Relaxed structures: ScInAl2N4

One point defect at a time was put into ScInAl2N4: N vacancy; Sc vacancy; Sc-on-In antisite. The perfect cell has 32 atoms. Its lattice was held, and the atoms relaxed.

A neutral N vacancy in ScInAl2N4 (I-4), 32-atom cell, spin-polarized, relaxed in PBEsol:
31
Lattice="0 0 6.625 0 -6.625 0 9.0718 -3.3125 -3.3125" pbc="T T T"
N 7.971 -3.158 -1.753
Al 6.811 -8.271 -1.665
In 6.817 -4.987 -1.676
N 8.002 -6.791 -1.584
N 5.653 -8.39 -0.161
N 1.093 -5.072 -0.158
Sc 4.532 -6.633 -0.026
Sc 0.082 -3.257 -0.024
Al 4.548 -3.317 -0.024
N 5.652 -4.87 0.145
N 3.432 -3.162 1.524
N 7.99 -6.468 1.559
In 6.802 -8.269 1.66
N 3.439 -6.774 1.749
In 2.257 -4.971 1.665
Al 6.796 -4.983 1.659
Al 2.316 -1.655 1.709
N 7.963 -3.481 1.781
N 5.622 -5.083 3.149
N 1.103 -1.775 3.105
Al 9.029 -9.871 3.316
Al 4.522 -6.632 3.324
Al 0.014 -3.317 3.301
Sc 4.527 -3.31 3.32
Sc 0.014 -0.02 3.323
N 5.636 -8.173 3.469
N 1.098 -4.872 3.47
N 3.41 -6.487 4.857
Al 2.274 -4.968 4.958
N 3.436 -3.469 5.07
In 2.135 -1.654 5.111

A neutral Sc vacancy in ScInAl2N4 (I-4), 32-atom cell, spin-polarized, relaxed in PBEsol:
{"group": "I-4", "cell": {"a": 6.625, "c": 18.144}, "sites": [["Al", "4e", 0, 0, 0.2468], ["Al", "4f", 0, 0.5, 0.0078], ["Al", "8g", 0.2409, 0.246, 0.6277], ["In", "8g", 0.2489, 0.7489, 0.6259], ["N", "8g", 0.0205, 0.2287, 0.693], ["N", "8g", 0.0233, 0.6803, 0.9299], ["N", "8g", 0.0237, 0.7378, 0.4372], ["N", "8g", 0.0253, 0.235, 0.1873], ["Sc", "2b", 0, 0, 0.5], ["Sc", "2c", 0, 0.5, 0.25], ["Sc", "2d", 0, 0.5, 0.75]]}

A neutral Sc-on-In antisite in ScInAl2N4 (I-4), 32-atom cell, relaxed in PBEsol:
{"group": "I-4", "cell": {"a": 6.625, "c": 18.144}, "sites": [["Al", "4e", 0, 0, 0.2498], ["Al", "4f", 0, 0.5, 0.0005], ["Al", "8g", 0.2483, 0.2489, 0.3756], ["In", "2a", 0, 0, 0], ["In", "2c", 0, 0.5, 0.25], ["In", "2d", 0, 0.5, 0.75], ["N", "8g", 0.0151, 0.2658, 0.4378], ["N", "8g", 0.0156, 0.7741, 0.6857], ["N", "8g", 0.0164, 0.2739, 0.9358], ["N", "8g", 0.0177, 0.7734, 0.1854], ["Sc", "2b", 0, 0, 0.5], ["Sc", "8g", 0.2491, 0.2502, 0.1248]]}
